Relaxed structures: Ca2YAgSe4

In Ca2YAgSe4, a fraction x of the Ca atoms was replaced by Sr. Every composition used one cell of 8 atoms with 2 of these sites, and the atoms and the lattice relaxed.

Ca2YAgSe4 (P2/m), relaxed in LDA (GPAW):
{"group": "P2/m", "cell": {"a": 6.991, "b": 4.067, "c": 6.994, "beta": 110.06}, "sites": [["Ag", "1a", 0, 0, 0], ["Ca", "1f", 0, 0.5, 0.5], ["Ca", "1g", 0.5, 0, 0.5], ["Se", "2m", 0.2571, 0, 0.7543], ["Se", "2n", 0.2473, 0.5, 0.2386], ["Y", "1e", 0.5, 0.5, 0]]}

Ca2YAgSe4 (P2/m), relaxed in SCAN (VASP):
{"group": "P2/m", "cell": {"a": 7.146, "b": 4.156, "c": 7.154, "beta": 109.43}, "sites": [["Ag", "1a", 0, 0, 0], ["Ca", "1e", 0.5, 0.5, 0], ["Ca", "1g", 0.5, 0, 0.5], ["Se", "2m", 0.2439, 0, 0.7423], ["Se", "2n", 0.2427, 0.5, 0.2529], ["Y", "1f", 0, 0.5, 0.5]]}

Ca2YAgSe4 (P2/m), relaxed in MS-PBEl (VASP):
{"group": "P2/m", "cell": {"a": 7.208, "b": 4.197, "c": 7.23, "beta": 109.54}, "sites": [["Ag", "1a", 0, 0, 0], ["Ca", "1e", 0.5, 0.5, 0], ["Ca", "1g", 0.5, 0, 0.5], ["Se", "2m", 0.2429, 0, 0.7406], ["Se", "2n", 0.2405, 0.5, 0.2525], ["Y", "1f", 0, 0.5, 0.5]]}

Ca2YAgSe4 (P2/m), relaxed in B1WC (VASP):
{"group": "P2/m", "cell": {"a": 7.068, "b": 4.117, "c": 7.071, "beta": 109.65}, "sites": [["Ag", "1a", 0, 0, 0], ["Ca", "1e", 0.5, 0.5, 0], ["Ca", "1g", 0.5, 0, 0.5], ["Se", "2m", 0.244, 0, 0.7424], ["Se", "2n", 0.2409, 0.5, 0.2507], ["Y", "1f", 0, 0.5, 0.5]]}

Ca2YAgSe4 (P2/m), relaxed in vdW-DF (SIESTA):
{"group": "P2/m", "cell": {"a": 7.272, "b": 4.251, "c": 7.332, "beta": 109.4}, "sites": [["Ag", "1a", 0, 0, 0], ["Ca", "1e", 0.5, 0.5, 0], ["Ca", "1g", 0.5, 0, 0.5], ["Se", "2m", 0.2452, 0, 0.7395], ["Se", "2n", 0.2457, 0.5, 0.2577], ["Y", "1f", 0, 0.5, 0.5]]}

SrCaYAgSe4 (P2/m), relaxed in PBEsol (VASP):
{"group": "P2/m", "cell": {"a": 7.116, "b": 4.159, "c": 7.285, "beta": 109.83}, "sites": [["Ag", "1a", 0, 0, 0], ["Ca", "1g", 0.5, 0, 0.5], ["Se", "2m", 0.2379, 0, 0.7311], ["Se", "2n", 0.234, 0.5, 0.2532], ["Sr", "1e", 0.5, 0.5, 0], ["Y", "1f", 0, 0.5, 0.5]]}

SrCaYAgSe4 (P2/m), relaxed in LDA (GPAW):
{"group": "P2/m", "cell": {"a": 7.035, "b": 4.111, "c": 7.2, "beta": 109.95}, "sites": [["Ag", "1a", 0, 0, 0], ["Ca", "1g", 0.5, 0, 0.5], ["Se", "2m", 0.2383, 0, 0.7313], ["Se", "2n", 0.2332, 0.5, 0.2517], ["Sr", "1e", 0.5, 0.5, 0], ["Y", "1f", 0, 0.5, 0.5]]}

SrCaYAgSe4 (P2/m), relaxed in SCAN (VASP):
{"group": "P2/m", "cell": {"a": 7.206, "b": 4.201, "c": 7.345, "beta": 109.43}, "sites": [["Ag", "1a", 0, 0, 0], ["Ca", "1g", 0.5, 0, 0.5], ["Se", "2m", 0.2371, 0, 0.7313], ["Se", "2n", 0.2379, 0.5, 0.2574], ["Sr", "1e", 0.5, 0.5, 0], ["Y", "1f", 0, 0.5, 0.5]]}

SrCaYAgSe4 (P2/m), relaxed in MS-PBEl (VASP):
{"group": "P2/m", "cell": {"a": 7.264, "b": 4.244, "c": 7.429, "beta": 109.52}, "sites": [["Ag", "1a", 0, 0, 0], ["Ca", "1g", 0.5, 0, 0.5], ["Se", "2m", 0.2366, 0, 0.7301], ["Se", "2n", 0.2366, 0.5, 0.2576], ["Sr", "1e", 0.5, 0.5, 0], ["Y", "1f", 0, 0.5, 0.5]]}

SrCaYAgSe4 (P2/m), relaxed in B1WC (VASP):
{"group": "P2/m", "cell": {"a": 7.117, "b": 4.16, "c": 7.268, "beta": 109.55}, "sites": [["Ag", "1a", 0, 0, 0], ["Ca", "1g", 0.5, 0, 0.5], ["Se", "2m", 0.2369, 0, 0.7319], ["Se", "2n", 0.2365, 0.5, 0.2556], ["Sr", "1e", 0.5, 0.5, 0], ["Y", "1f", 0, 0.5, 0.5]]}

SrCaYAgSe4 (P2/m), relaxed in vdW-DF (SIESTA):
{"group": "P2/m", "cell": {"a": 7.321, "b": 4.298, "c": 7.545, "beta": 109.27}, "sites": [["Ag", "1a", 0, 0, 0], ["Ca", "1g", 0.5, 0, 0.5], ["Se", "2m", 0.238, 0, 0.7289], ["Se", "2n", 0.2421, 0.5, 0.2638], ["Sr", "1e", 0.5, 0.5, 0], ["Y", "1f", 0, 0.5, 0.5]]}

Sr2YAgSe4 (P2/m), relaxed in PBEsol (VASP):
{"group": "P2/m", "cell": {"a": 7.237, "b": 4.222, "c": 7.335, "beta": 110.28}, "sites": [["Ag", "1a", 0, 0, 0], ["Se", "2m", 0.232, 0, 0.7355], ["Se", "2n", 0.2228, 0.5, 0.2451], ["Sr", "1e", 0.5, 0.5, 0], ["Sr", "1g", 0.5, 0, 0.5], ["Y", "1f", 0, 0.5, 0.5]]}
